Relaxed structures: MnTe

In MnTe, every Mn atom was replaced by Cd or Hg. Each began in the structure of MnTe, and the atoms and the lattice relaxed within its symmetry.

HgTe (I-4m2), relaxed in PBEsol (VASP):
{"group": "I-4m2", "cell": {"a": 4.612, "c": 6.503}, "sites": [["Hg", "2b", 0, 0, 0.5], ["Te", "2c", 0, 0.5, 0.25]]}

CdTe (I-4m2), held on the lattice of MnTe, relaxed in PBEsol (VASP):
{"group": "I-4m2", "cell": {"a": 4.392, "c": 6.003}, "sites": [["Cd", "2b", 0, 0, 0.5], ["Te", "2c", 0, 0.5, 0.25]]}
